Relaxed structures from a DFT study of I on Te's site in As2Te3 (C2/m)

They can include metastable forms and reference structures, such as a clean host or a free molecule. Learned potentials proposed many of the starting structures, and made any amorphous part.

A periodic cell (As20ITe29, charge +1), relaxed in r2SCAN+rVV10:
50
Lattice="-0.8559 0 9.9521 7.3066 -10.0542 0.0239 7.3066 10.0542 0.0239" pbc="T T T"
Te 5.382 -6.066 0.35
Te 5.384 6.068 0.349
Te 5.448 -2.048 0.369
Te 12.645 0.003 0.38
Te 5.45 2.049 0.37
As 10.145 -3.964 1.359
As 10.142 3.966 1.359
As 2.984 -2.159 1.522
As 10.136 0.001 1.452
As 2.985 2.16 1.523
Te 7.456 -4.028 2.743
Te 7.448 4.029 2.738
Te 7.506 -8.03 2.775
Te 7.441 -0.002 2.766
Te 7.504 8.034 2.771
Te 3.655 -4.036 3.367
Te 10.949 -2.011 3.389
Te 3.691 -0.001 3.409
Te 10.943 2.014 3.391
Te 3.659 4.037 3.367
As 8.47 -2.02 4.229
As 1.219 0 4.23
As 8.462 2.018 4.226
As 8.442 6.014 4.249
As 8.449 -6.013 4.254
As 5.297 -6.051 5.764
As 5.267 -2.052 5.752
As 12.585 0.002 5.78
As 5.269 2.054 5.752
As 5.293 6.054 5.761
Te 10.105 -4.043 6.571
Te 2.824 -2.014 6.607
Te 10.108 0 6.598
Te 2.825 2.014 6.606
Te 10.107 4.046 6.568
Te 6.267 -8.05 7.258
Te 6.292 -4.047 7.254
Te 6.228 -0.001 7.272
Te 6.292 4.05 7.252
Te 6.266 8.05 7.253
As 3.589 -4.056 8.54
As 3.733 0 8.545
As 3.591 4.054 8.54
As 10.883 -1.985 8.585
As 10.88 1.987 8.584
I 0.969 0 9.519
Te 8.393 -6.033 9.644
Te 8.339 -2.003 9.607
Te 8.337 2.003 9.607
Te 8.39 6.034 9.641

A periodic cell (As20ITe29, charge +1), relaxed in r2SCAN+rVV10:
50
Lattice="-0.8559 0 9.9521 7.3066 -10.0542 0.0239 7.3066 10.0542 0.0239" pbc="T T T"
Te 5.381 2.032 0.347
Te 5.384 -6.057 0.386
Te 5.381 -2.038 0.351
Te 12.687 -0.001 0.397
Te 5.389 6.057 0.387
As 2.813 -2.119 1.23
As 2.815 2.12 1.234
As 10.151 0 1.416
As 10.192 -3.981 1.493
As 10.188 3.98 1.497
Te 7.433 -8.06 2.747
Te 7.437 -0.003 2.734
Te 7.43 8.06 2.745
Te 7.477 -4.027 2.771
Te 7.471 4.026 2.769
Te 3.643 -4 3.349
Te 10.943 -2.013 3.42
Te 10.943 2.008 3.421
Te 3.647 4.001 3.351
I 3.696 -0.004 3.454
As 8.5 -6.045 4.243
As 8.451 -1.995 4.24
As 1.073 -0.001 4.181
As 8.448 1.992 4.237
As 8.495 6.042 4.241
As 5.293 -6.052 5.779
As 5.363 -2.006 5.819
As 12.582 0 5.801
As 5.363 2.004 5.814
As 5.289 6.055 5.779
Te 10.113 -4.019 6.612
Te 2.867 -2.028 6.58
Te 10.093 -0.001 6.608
Te 2.87 2.027 6.583
Te 10.116 4.017 6.612
Te 6.296 -8.061 7.255
Te 6.291 -4.049 7.311
Te 6.29 4.047 7.305
Te 6.297 8.06 7.254
Te 6.342 -0.002 7.36
As 3.609 -4.074 8.529
As 3.616 -0.004 8.541
As 3.609 4.077 8.531
As 10.892 -1.999 8.6
As 10.89 1.999 8.601
Te 1.064 0.001 9.529
Te 8.361 -6.001 9.594
Te 8.363 -2.015 9.644
Te 8.361 2.011 9.645
Te 8.363 5.998 9.593

A periodic cell (As20ITe29, charge -1), relaxed in r2SCAN+rVV10:
50
Lattice="-0.8559 0 9.9521 7.3066 -10.0542 0.0239 7.3066 10.0542 0.0239" pbc="T T T"
Te 12.793 -0.001 0.282
Te 5.476 -5.982 0.378
Te 5.394 -1.986 0.395
Te 5.394 1.984 0.395
Te 5.482 5.977 0.377
As 10.302 -4.054 1.413
As 2.851 -2.033 1.372
As 10.316 -0.003 1.414
As 2.851 2.032 1.369
As 10.297 4.055 1.415
Te 7.332 -7.987 2.726
Te 7.336 7.988 2.73
Te 7.556 -3.951 2.862
Te 7.699 -0.002 2.902
Te 7.558 3.947 2.868
Te 3.672 -3.965 3.44
Te 11.219 -2.039 3.444
Te 11.219 2.035 3.448
Te 3.669 3.96 3.443
I 3.745 -0.003 3.471
As 8.481 -6.041 4.248
As 8.485 6.038 4.25
As 8.734 -2.012 4.35
As 0.27 0.001 4.365
As 8.735 2.006 4.354
As 12.482 0.002 5.359
As 5.126 -6.029 5.657
As 5.159 -2.008 5.749
As 5.155 2.003 5.745
As 5.136 6.028 5.658
Te 10.009 -4.049 6.657
Te 2.706 -2.006 6.678
Te 2.705 2.003 6.679
Te 9.999 4.045 6.656
Te 9.755 -0.004 6.857
Te 6.165 -8.073 7.005
Te 6.174 8.071 7.008
Te 6.222 -4.02 7.195
Te 6.225 4.014 7.191
Te 6.129 -0.001 7.266
As 10.89 -1.917 8.446
As 10.879 1.914 8.444
As 3.539 -0.001 8.521
As 3.701 -3.989 8.612
As 3.703 3.986 8.607
Te 1.014 -0.003 9.632
Te 8.426 -6.029 9.688
Te 8.443 -2.026 9.732
Te 8.437 2.02 9.736
Te 8.422 6.026 9.693

A periodic cell (As20ITe29, atomic moments summing to 0.6 μB), relaxed in r2SCAN+rVV10:
50
Lattice="-0.8559 0 9.9521 7.3066 -10.0542 0.0239 7.3066 10.0542 0.0239" pbc="T T T"
Te 12.763 -0.002 0.321
Te 5.445 -6.011 0.353
Te 5.35 -2.016 0.388
Te 5.352 2.016 0.387
Te 5.447 6.009 0.353
As 2.809 -2.065 1.332
As 2.811 2.066 1.328
As 10.258 -0.004 1.44
As 10.29 -4.029 1.461
As 10.289 4.025 1.463
Te 7.328 -8.03 2.742
Te 7.329 8.027 2.748
Te 7.517 -3.984 2.789
Te 7.608 -0.003 2.81
Te 7.52 3.98 2.796
Te 3.64 -3.967 3.401
Te 11.099 -2.032 3.435
Te 11.1 2.026 3.438
Te 3.638 3.965 3.403
I 3.664 -0.001 3.482
As 8.454 -6.032 4.236
As 8.459 6.027 4.243
As 8.606 -2.012 4.288
As 8.608 2.003 4.291
As 0.443 -0.001 4.353
As 12.64 0.002 5.616
As 5.213 -6.001 5.707
As 5.221 6 5.711
As 5.304 -1.994 5.794
As 5.307 1.99 5.795
Te 10.065 -4.053 6.616
Te 2.813 -2.005 6.598
Te 2.816 2.006 6.597
Te 10.058 4.049 6.616
Te 9.978 -0.001 6.702
Te 6.267 -8.042 7.111
Te 6.271 8.042 7.113
Te 6.275 -4.033 7.254
Te 6.299 -0.004 7.309
Te 6.279 4.028 7.257
As 3.61 -3.994 8.536
As 10.892 -1.966 8.527
As 10.888 1.963 8.532
As 3.612 3.992 8.534
As 3.565 -0.002 8.565
Te 1.028 -0.001 9.546
Te 8.391 -6.017 9.638
Te 8.392 6.014 9.643
Te 8.428 -2.019 9.691
Te 8.424 2.014 9.697

A periodic cell (As20ITe29, charge +1), relaxed in r2SCAN+rVV10:
50
Lattice="-0.8559 0 9.9521 7.3066 -10.0542 0.0239 7.3066 10.0542 0.0239" pbc="T T T"
Te 5.436 -2.044 0.314
Te 5.438 2.04 0.312
Te 5.402 -6.054 0.375
Te 5.406 6.051 0.374
Te 12.72 0.002 0.455
As 10.148 -3.877 1.313
As 10.142 3.878 1.313
As 2.968 -2.006 1.397
As 2.966 2.001 1.388
As 10.206 -0.001 1.51
Te 7.58 -8.03 2.849
Te 7.532 -4.066 2.828
Te 7.485 -0.004 2.766
Te 7.528 4.063 2.827
Te 7.575 8.028 2.848
Te 10.972 -1.985 3.419
Te 3.756 -0.001 3.396
Te 10.966 1.982 3.42
Te 3.798 -4.089 3.495
Te 3.801 4.09 3.494
As 8.56 -6.042 4.345
As 8.502 -2.004 4.277
As 1.282 -0.003 4.304
As 8.495 1.999 4.276
As 8.558 6.04 4.342
As 4.856 2.334 5.346
As 4.859 -2.332 5.355
As 5.202 -6.147 5.757
As 12.634 -0.001 5.837
As 5.205 6.146 5.755
Te 2.613 2.046 6.649
Te 10.037 -3.947 6.669
Te 2.612 -2.047 6.651
Te 10.143 -0.002 6.664
Te 10.034 3.948 6.666
Te 6.164 -4.035 7.012
I 6.314 -0.018 7.021
Te 6.165 4.031 7.008
Te 6.263 -8.064 7.347
Te 6.264 8.062 7.347
As 3.65 -0.002 8.506
As 3.601 -4.08 8.558
As 10.928 -1.967 8.618
As 10.927 1.968 8.617
As 3.604 4.077 8.557
Te 8.357 -1.975 9.63
Te 1.171 -0.003 9.649
Te 8.357 1.969 9.631
Te 8.399 -6.012 9.671
Te 8.394 6.01 9.673

A periodic cell (As20ITe29, charge +1), relaxed in r2SCAN+rVV10:
50
Lattice="-0.8559 0 9.9521 7.3066 -10.0542 0.0239 7.3066 10.0542 0.0239" pbc="T T T"
Te 5.414 -6.044 0.396
Te 5.345 -2.033 0.409
Te 12.685 -0.004 0.384
Te 5.354 2.035 0.411
Te 5.418 6.044 0.397
As 2.76 -2.125 1.238
As 2.767 2.126 1.234
As 10.13 -0.007 1.389
As 10.243 -4.013 1.527
As 10.244 4.005 1.534
Te 7.324 -8.027 2.648
Te 7.44 -4.003 2.736
Te 7.329 8.022 2.668
Te 7.465 -0.002 2.784
Te 7.45 4.003 2.756
Te 3.585 -3.975 3.374
Te 10.956 -2.033 3.436
Te 10.957 2.025 3.438
Te 3.564 3.972 3.382
I 3.501 0.002 3.535
As 0.839 0.003 4.106
As 8.383 -6.045 4.197
As 8.41 6.038 4.217
As 8.463 -2.018 4.252
As 8.466 2.006 4.261
As 5.287 -6.026 5.758
As 12.62 0.001 5.808
As 5.302 6.029 5.766
As 5.432 -1.998 5.887
As 5.436 1.994 5.889
Te 10.129 -4.057 6.615
Te 2.92 -2.008 6.593
Te 10.117 -0.004 6.595
Te 2.926 2.012 6.592
Te 10.117 4.05 6.614
Te 6.288 -8.022 7.249
Te 6.315 -4.065 7.331
Te 6.326 4.059 7.332
Te 6.298 8.026 7.255
Te 6.386 -0.005 7.426
As 3.591 -4.015 8.496
As 3.605 4.019 8.498
As 10.895 -2.02 8.605
As 3.61 -0.001 8.618
As 10.899 2.009 8.619
Te 1.033 0.001 9.478
Te 8.353 -5.994 9.565
Te 8.345 5.993 9.569
Te 8.372 -2.035 9.653
Te 8.374 2.027 9.662

A periodic cell (As40ITe59, charge -1), relaxed in r2SCAN+rVV10:
100
Lattice="-14.6132 0 -0.0479 -6.4507 10.0542 -9.9761 -6.4507 -10.0542 -9.9761" pbc="T T T"
Te -14.773 -0.003 -19.673
As -17.328 -0.009 -18.555
Te -12.74 -2.061 -17.157
Te -12.753 2.066 -17.172
Te -19.871 -0.001 -17.103
Te -16.361 -2.021 -16.612
I -23.667 0.001 -16.599
Te -16.367 2.019 -16.603
As -11.554 -4.002 -15.568
As -18.808 -2.013 -15.592
As -18.816 2.018 -15.59
As -11.586 4.011 -15.586
As -12.408 0.004 -15.492
As -14.842 0.002 -14.614
As -15.17 4.014 -14.46
As -15.148 -4.021 -14.441
As -22.416 -2.03 -14.394
As -22.427 2.031 -14.401
Te -10.26 -6.029 -13.363
Te -17.578 -4.034 -13.385
Te -17.59 4.035 -13.391
Te -10.265 6.027 -13.358
Te -10.25 -1.991 -13.332
Te -17.707 0 -13.276
Te -10.255 1.994 -13.326
Te -14.029 -6.024 -12.888
Te -21.347 -4.036 -12.889
Te -14.042 -2.018 -12.941
Te -21.378 0.007 -12.858
Te -14.057 2.019 -12.943
Te -21.355 4.033 -12.89
Te -14.038 6.023 -12.897
As -16.708 -1.911 -11.565
As -16.718 1.916 -11.571
As -9.3 -8.043 -11.386
As -16.563 -6.003 -11.407
As -9.356 -3.971 -11.444
As -9.312 0.005 -11.438
As -9.361 3.975 -11.443
As -16.555 6.004 -11.406
As -9.3 8.028 -11.397
Te -11.837 -8.059 -10.308
Te -19.143 -6.042 -10.34
Te -11.878 -4.031 -10.327
Te -19.189 -2.046 -10.313
Te -11.9 0.001 -10.329
Te -19.196 2.05 -10.306
Te -11.883 4.029 -10.328
Te -19.141 6.037 -10.331
Te -11.837 8.053 -10.313
Te -15.69 0.006 -9.77
Te -15.661 -8.038 -9.715
Te -8.351 -6.004 -9.69
Te -15.631 -4.022 -9.695
Te -8.368 -2.009 -9.673
Te -8.369 2.013 -9.676
Te -15.631 4.033 -9.69
Te -8.345 6.005 -9.691
Te -15.656 8.045 -9.729
As -18.214 -7.998 -8.666
As -18.205 0.007 -8.655
As -18.214 8.004 -8.662
As -10.866 -5.999 -8.603
As -18.142 -3.995 -8.607
As -10.913 -1.972 -8.612
As -10.913 1.984 -8.606
As -18.141 4.004 -8.603
As -10.863 6.001 -8.605
Te -13.506 -6.046 -7.127
Te -6.192 -4.019 -7.1
Te -13.523 -1.998 -7.134
Te -6.198 0.007 -7.09
Te -13.52 2.008 -7.132
Te -6.176 4.031 -7.087
Te -13.498 6.049 -7.127
Te -9.985 -4 -6.654
Te -17.263 -2.008 -6.679
Te -9.989 0.003 -6.678
Te -17.251 2.007 -6.677
Te -9.978 4.007 -6.659
Te -17.294 -6.061 -6.642
Te -17.269 6.061 -6.648
As -12.436 -4.018 -5.64
As -5.094 -2.004 -5.595
As -12.419 0.003 -5.607
As -5.082 2.016 -5.588
As -12.427 4.024 -5.635
As -15.987 -4.029 -4.465
As -15.98 4.018 -4.46
As -8.641 -2.01 -4.421
As -15.932 -0.005 -4.429
As -8.637 2.008 -4.418
Te -11.09 -2.007 -3.416
Te -3.77 -0.004 -3.379
Te -11.086 2.011 -3.42
Te -14.866 -2.035 -2.944
Te -7.543 -0.001 -2.918
Te -14.86 2.018 -2.942
As -10.181 -0.002 -1.479
Te -12.707 -0.004 -0.402

A periodic cell (As40ITe59, atomic moments summing to 0.6 μB), relaxed in r2SCAN+rVV10:
100
Lattice="-14.6132 0 -0.0479 -6.4507 10.0542 -9.9761 -6.4507 -10.0542 -9.9761" pbc="T T T"
Te -14.792 -0.001 -19.689
As -17.342 -0.004 -18.556
Te -12.768 -2.045 -17.158
Te -12.775 2.048 -17.167
Te -19.896 -0.001 -17.111
Te -16.382 -2.014 -16.605
I -23.705 -0.001 -16.583
Te -16.386 2.013 -16.603
As -11.567 -4.003 -15.567
As -18.838 -2.005 -15.593
As -18.844 2.007 -15.593
As -11.586 4.014 -15.578
As -12.412 0.003 -15.522
As -14.965 -0.002 -14.477
As -15.135 -4.03 -14.421
As -22.37 -2.022 -14.378
As -22.38 2.02 -14.384
As -15.152 4.021 -14.432
Te -10.267 -6.013 -13.375
Te -17.57 -4.033 -13.376
Te -17.582 4.03 -13.38
Te -10.276 6.016 -13.373
Te -10.212 -1.981 -13.333
Te -17.612 -0.001 -13.335
Te -10.219 1.985 -13.328
Te -14.036 -6.039 -12.884
Te -21.336 -4.045 -12.881
Te -14.024 -2.031 -12.903
Te -21.306 0.003 -12.863
Te -14.034 2.031 -12.908
Te -21.345 4.043 -12.886
Te -14.044 6.031 -12.89
As -16.664 -1.972 -11.487
As -16.671 1.971 -11.492
As -9.32 -8.042 -11.397
As -16.592 -6.02 -11.437
As -9.352 -3.975 -11.443
As -9.3 0.002 -11.4
As -9.356 3.975 -11.444
As -16.588 6.014 -11.436
As -9.321 8.033 -11.403
Te -19.16 -6.044 -10.354
Te -19.16 6.04 -10.351
Te -11.857 -8.057 -10.312
Te -11.871 -4.028 -10.327
Te -19.177 -2.026 -10.338
Te -11.854 0 -10.336
Te -19.181 2.031 -10.335
Te -11.875 4.023 -10.327
Te -11.857 8.051 -10.313
Te -15.685 -8.041 -9.715
Te -8.359 -6.026 -9.695
Te -15.656 -4.021 -9.701
Te -8.354 -2.025 -9.663
Te -15.678 0.005 -9.733
Te -8.354 2.03 -9.665
Te -15.653 4.029 -9.699
Te -8.355 6.028 -9.698
Te -15.684 8.042 -9.72
As -18.231 -8.003 -8.689
As -18.235 8.006 -8.689
As -10.876 -6.019 -8.607
As -18.171 -4.011 -8.6
As -10.898 -2.001 -8.599
As -18.211 0.007 -8.636
As -10.896 2.007 -8.595
As -18.167 4.022 -8.596
As -10.873 6.017 -8.608
Te -13.511 -2.006 -7.152
Te -13.51 -6.05 -7.133
Te -6.199 -4.03 -7.097
Te -6.193 0.007 -7.103
Te -13.508 2.011 -7.147
Te -6.188 4.041 -7.088
Te -13.504 6.051 -7.134
Te -17.305 -6.062 -6.668
Te -9.983 -4.018 -6.651
Te -17.272 -2.013 -6.686
Te -9.976 0.002 -6.663
Te -17.266 2.015 -6.684
Te -9.979 4.019 -6.654
Te -17.291 6.065 -6.671
As -12.438 -4.025 -5.645
As -5.097 -2.005 -5.595
As -12.417 0.001 -5.625
As -5.09 2.017 -5.587
As -12.432 4.03 -5.641
As -15.992 -4.033 -4.466
As -15.982 4.028 -4.463
As -8.654 -2.01 -4.437
As -15.961 -0.004 -4.447
As -8.65 2.001 -4.434
Te -11.098 -2.01 -3.418
Te -3.798 -0.001 -3.398
Te -11.096 2.01 -3.42
Te -14.892 -2.03 -2.954
Te -14.889 2.018 -2.953
Te -7.563 -0.004 -2.926
As -10.193 -0.006 -1.492
Te -12.723 -0.004 -0.432

A periodic cell (As40ITe59, charge +1), relaxed in r2SCAN+rVV10:
100
Lattice="-14.6132 0 -0.0479 -6.4507 10.0542 -9.9761 -6.4507 -10.0542 -9.9761" pbc="T T T"
Te -14.843 -0.002 -19.656
As -17.377 0.009 -18.576
Te -12.699 -1.989 -17.115
Te -19.99 0.008 -17.134
Te -12.704 2.011 -17.119
Te -16.462 -1.997 -16.606
I -23.749 0.001 -16.602
Te -16.466 1.996 -16.606
As -11.718 0.016 -15.652
As -11.564 -3.998 -15.58
As -18.915 -1.988 -15.622
As -18.917 2.014 -15.624
As -11.571 4.028 -15.588
As -15.094 -4.006 -14.373
As -15.104 -0.012 -14.351
As -15.1 3.983 -14.383
As -22.334 -2.044 -14.283
As -22.34 2.026 -14.285
Te -10.258 -6.008 -13.33
Te -17.531 -3.997 -13.341
Te -10.188 -1.999 -13.282
Te -17.544 0.003 -13.321
Te -10.195 2.002 -13.28
Te -17.535 4.005 -13.342
Te -10.266 6.011 -13.331
Te -14.034 -6.027 -12.858
Te -14.015 1.991 -12.854
Te -14.033 6.007 -12.872
Te -21.32 -4.061 -12.828
Te -14.014 -2.009 -12.842
Te -21.292 -0.003 -12.78
Te -21.329 4.046 -12.831
As -16.59 -5.992 -11.466
As -16.581 5.972 -11.466
As -9.346 -8.047 -11.392
As -9.336 -4.017 -11.368
As -16.618 -1.998 -11.401
As -16.619 1.982 -11.402
As -9.342 3.998 -11.369
As -9.347 8.02 -11.393
As -9.314 -0.01 -11.345
Te -19.168 -6.009 -10.378
Te -19.158 6.008 -10.379
Te -11.885 -8.042 -10.317
Te -11.864 -4.013 -10.294
Te -19.16 -2.011 -10.323
Te -11.852 0.004 -10.289
Te -19.158 2.018 -10.323
Te -11.868 4.017 -10.286
Te -11.885 8.037 -10.312
Te -15.694 -8.037 -9.719
Te -8.375 -6.058 -9.651
Te -15.653 -4.019 -9.673
Te -15.658 0.003 -9.66
Te -15.648 4.022 -9.671
Te -8.373 6.056 -9.651
Te -15.697 8.041 -9.722
Te -8.354 -2.026 -9.628
Te -8.353 2.03 -9.629
As -18.251 -7.936 -8.767
As -18.264 7.959 -8.78
As -10.912 -6.031 -8.571
As -18.176 -3.988 -8.57
As -10.898 -2.002 -8.562
As -18.211 0.016 -8.606
As -10.896 2.028 -8.556
As -18.168 4.022 -8.562
As -10.908 6.052 -8.565
Te -13.529 -6.026 -7.139
Te -6.199 -4.018 -7.101
Te -13.496 -2 -7.116
Te -6.188 0.016 -7.096
Te -13.494 2.022 -7.114
Te -6.193 4.045 -7.095
Te -13.524 6.047 -7.135
Te -17.306 -6.068 -6.69
Te -17.291 -2.022 -6.667
Te -17.284 2.024 -6.666
Te -17.301 6.068 -6.682
Te -9.989 -4.042 -6.638
Te -9.969 -0.001 -6.627
Te -9.985 4.04 -6.636
As -12.431 -4.023 -5.626
As -5.112 -1.999 -5.582
As -12.406 0.012 -5.601
As -5.106 2.032 -5.579
As -12.428 4.046 -5.623
As -15.996 -4.037 -4.425
As -8.654 -2.025 -4.426
As -15.968 -0.011 -4.41
As -8.649 2.005 -4.419
As -15.987 4.016 -4.424
Te -11.083 -2.026 -3.399
Te -3.81 0 -3.381
Te -11.082 2.029 -3.399
Te -14.906 -2.028 -2.919
Te -7.581 -0.009 -2.903
Te -14.906 2.009 -2.915
As -10.183 -0.011 -1.499
Te -12.737 -0.005 -0.458

A periodic cell (As20ITe29, charge +1), relaxed in HSE06:
50
Lattice="-0.8559 0 9.9521 7.3066 -10.0542 0.0239 7.3066 10.0542 0.0239" pbc="T T T"
Te 5.365 -2.039 0.325
Te 5.367 2.039 0.322
Te 5.381 -6.061 0.365
Te 12.666 0 0.376
Te 5.384 6.061 0.364
As 2.831 -2.134 1.219
As 2.835 2.133 1.222
As 10.158 0 1.406
As 10.222 -3.98 1.495
As 10.22 3.979 1.497
Te 7.462 -8.058 2.738
Te 7.49 -4.027 2.749
Te 7.47 -0.002 2.741
Te 7.487 4.024 2.747
Te 7.461 8.057 2.736
Te 3.632 -4.013 3.344
Te 3.638 4.011 3.345
Te 10.931 -2.019 3.413
Te 10.929 2.015 3.414
I 3.655 -0.004 3.469
As 8.5 -6.04 4.215
As 8.457 -2.005 4.216
As 1.083 -0.001 4.159
As 8.455 2.002 4.214
As 8.494 6.037 4.214
As 5.289 -6.05 5.79
As 12.577 0.001 5.825
As 5.289 6.05 5.789
As 5.347 -2.024 5.859
As 5.346 2.022 5.856
Te 10.131 -4.03 6.623
Te 2.87 -2.034 6.614
Te 10.107 0 6.609
Te 2.87 2.033 6.614
Te 10.131 4.028 6.623
Te 6.27 -8.052 7.272
Te 6.274 -4.064 7.323
Te 6.305 -0.001 7.347
Te 6.273 4.06 7.32
Te 6.269 8.051 7.27
As 3.599 -4.076 8.524
As 3.601 4.077 8.523
As 10.876 -2 8.608
As 3.591 -0.001 8.558
As 10.876 2.002 8.609
Te 1.077 -0.002 9.54
Te 8.382 -5.995 9.598
Te 8.38 5.99 9.598
Te 8.382 -2.015 9.662
Te 8.381 2.012 9.662

A periodic cell (As20ITe29, net moment 1 μB), relaxed in HSE06:
50
Lattice="-0.8559 0 9.9521 7.3066 -10.0542 0.0239 7.3066 10.0542 0.0239" pbc="T T T"
Te 5.433 -6.013 0.341
Te 12.739 -0.001 0.297
Te 5.436 6.012 0.341
Te 5.345 -2.02 0.365
Te 5.346 2.019 0.364
As 2.837 -2.061 1.339
As 2.839 2.061 1.336
As 10.265 -0.003 1.424
As 10.301 -4.031 1.455
As 10.299 4.027 1.458
Te 7.327 -8.018 2.746
Te 7.542 -3.985 2.787
Te 7.639 -0.003 2.808
Te 7.545 3.982 2.793
Te 7.33 8.015 2.751
Te 3.628 -3.973 3.392
Te 11.086 -2.038 3.423
Te 11.088 2.031 3.427
Te 3.624 3.97 3.393
I 3.673 -0.002 3.486
As 8.469 -6.033 4.22
As 8.474 6.029 4.226
As 8.618 -2.021 4.27
As 0.442 0 4.336
As 8.62 2.013 4.273
As 12.6 0.001 5.632
As 5.189 -6.009 5.716
As 5.197 6.008 5.718
As 5.282 -1.996 5.806
As 5.286 1.992 5.804
Te 10.065 -4.047 6.628
Te 2.816 -2.008 6.625
Te 2.821 2.008 6.623
Te 10.057 4.044 6.63
Te 10.023 -0.001 6.697
Te 6.25 -8.036 7.098
Te 6.254 8.037 7.099
Te 6.234 -4.038 7.253
Te 6.264 -0.002 7.311
Te 6.238 4.034 7.254
As 3.611 -3.998 8.548
As 10.889 -1.962 8.53
As 10.886 1.96 8.533
As 3.614 3.997 8.546
As 3.555 -0.002 8.565
Te 1.06 -0.002 9.584
Te 8.418 -6.023 9.664
Te 8.447 -2.011 9.699
Te 8.444 2.007 9.701
Te 8.416 6.018 9.67

A periodic cell (As20ITe29, charge -1), relaxed in HSE06:
50
Lattice="-0.8559 0 9.9521 7.3066 -10.0542 0.0239 7.3066 10.0542 0.0239" pbc="T T T"
Te 12.775 0 0.261
Te 5.482 -5.967 0.366
Te 5.368 -1.991 0.362
Te 5.369 1.99 0.361
Te 5.485 5.965 0.365
As 10.327 -4.07 1.407
As 2.867 -2.03 1.366
As 10.328 -0.003 1.406
As 2.869 2.03 1.364
As 10.324 4.07 1.409
Te 7.352 -7.99 2.755
Te 7.357 7.99 2.757
Te 7.599 -3.957 2.865
Te 7.738 -0.003 2.894
Te 7.598 3.952 2.871
Te 3.665 -3.95 3.45
Te 11.224 -2.056 3.435
Te 11.223 2.051 3.441
I 3.719 -0.004 3.471
Te 3.665 3.945 3.452
As 8.5 -6.044 4.256
As 8.765 -2.009 4.334
As 8.764 2.002 4.338
As 8.502 6.041 4.259
As 0.274 0.001 4.386
As 12.516 0.002 5.319
As 5.105 -6.017 5.658
As 5.114 6.014 5.659
As 5.115 -2.014 5.763
As 5.113 2.009 5.758
Te 10.01 -4.042 6.66
Te 2.692 -2.018 6.7
Te 2.692 2.015 6.7
Te 10.001 4.037 6.662
Te 9.749 -0.003 6.868
Te 6.143 -8.085 6.964
Te 6.148 8.084 6.963
Te 6.18 -4.018 7.206
Te 6.086 -0.001 7.25
Te 6.183 4.011 7.202
As 10.877 -1.898 8.433
As 10.867 1.896 8.432
As 3.506 -0.001 8.507
As 3.686 -3.997 8.625
As 3.687 3.997 8.62
Te 1.016 -0.002 9.649
Te 8.443 -6.022 9.71
Te 8.441 6.016 9.714
Te 8.482 -2.032 9.762
Te 8.476 2.026 9.765

A periodic cell (As20ITe29, charge +1), relaxed in DD-RSH-CAM:
50
Lattice="-0.8559 0 9.9521 7.3066 -10.0542 0.0239 7.3066 10.0542 0.0239" pbc="T T T"
Te 5.376 -2.04 0.336
Te 5.378 2.04 0.333
Te 5.392 -6.058 0.375
Te 12.681 0 0.386
Te 5.395 6.059 0.374
As 2.816 -2.128 1.229
As 2.82 2.127 1.231
As 10.15 0 1.414
As 10.205 -3.986 1.495
As 10.203 3.984 1.496
Te 7.455 -8.055 2.731
Te 7.487 -4.027 2.748
Te 7.465 -0.002 2.737
Te 7.483 4.024 2.746
Te 7.453 8.056 2.729
Te 3.643 -4.01 3.353
Te 10.941 -2.016 3.422
Te 10.939 2.013 3.422
Te 3.648 4.007 3.353
I 3.672 -0.004 3.465
As 8.499 -6.04 4.23
As 8.455 -2.003 4.23
As 1.07 -0.001 4.166
As 8.453 1.999 4.228
As 8.493 6.038 4.228
As 5.293 -6.052 5.775
As 5.353 -2.026 5.846
As 12.578 0.001 5.811
As 5.352 2.024 5.843
As 5.291 6.052 5.774
Te 10.123 -4.029 6.613
Te 2.862 -2.032 6.604
Te 10.093 0 6.607
Te 2.862 2.031 6.604
Te 10.125 4.026 6.613
Te 6.275 -8.054 7.275
Te 6.283 -4.065 7.325
Te 6.281 4.061 7.321
Te 6.274 8.053 7.272
Te 6.311 -0.001 7.351
As 3.611 -4.073 8.523
As 3.613 4.074 8.522
As 10.888 -2.001 8.604
As 3.604 -0.001 8.555
As 10.887 2.003 8.606
Te 1.062 -0.001 9.529
Te 8.368 -5.992 9.592
Te 8.366 5.987 9.592
Te 8.368 -2.016 9.655
Te 8.367 2.014 9.655

A periodic cell (As20ITe29, net moment 1 μB), relaxed in DD-RSH-CAM:
50
Lattice="-0.8559 0 9.9521 7.3066 -10.0542 0.0239 7.3066 10.0542 0.0239" pbc="T T T"
Te 5.443 -6.015 0.348
Te 12.75 -0.001 0.302
Te 5.446 6.014 0.348
Te 5.357 -2.019 0.372
Te 5.358 2.019 0.372
As 2.825 -2.058 1.343
As 2.827 2.057 1.34
As 10.255 -0.004 1.43
As 10.285 -4.032 1.458
As 10.283 4.028 1.461
Te 7.316 -8.013 2.734
Te 7.32 8.011 2.739
Te 7.545 -3.982 2.786
Te 7.639 -0.002 2.815
Te 7.548 3.977 2.793
Te 3.642 -3.97 3.398
Te 11.105 -2.037 3.428
Te 11.106 2.031 3.432
Te 3.638 3.966 3.399
I 3.683 -0.002 3.489
As 8.47 -6.03 4.232
As 8.476 6.025 4.238
As 8.626 -2.019 4.291
As 0.434 0.001 4.336
As 8.627 2.01 4.295
As 12.592 0.002 5.615
As 5.187 -6.012 5.697
As 5.197 6.011 5.7
As 5.289 -1.997 5.792
As 5.292 1.993 5.791
Te 10.052 -4.049 6.621
Te 2.812 -2.008 6.621
Te 2.816 2.008 6.618
Te 10.043 4.047 6.623
Te 9.992 -0.001 6.698
Te 6.249 -8.035 7.101
Te 6.252 8.036 7.102
Te 6.239 -4.04 7.254
Te 6.267 -0.002 7.318
Te 6.244 4.035 7.254
As 3.621 -3.998 8.546
As 10.899 -1.967 8.528
As 10.896 1.965 8.53
As 3.625 3.996 8.543
As 3.57 -0.002 8.563
Te 1.05 -0.002 9.575
Te 8.405 -6.021 9.658
Te 8.431 -2.014 9.695
Te 8.43 2.01 9.697
Te 8.402 6.016 9.663
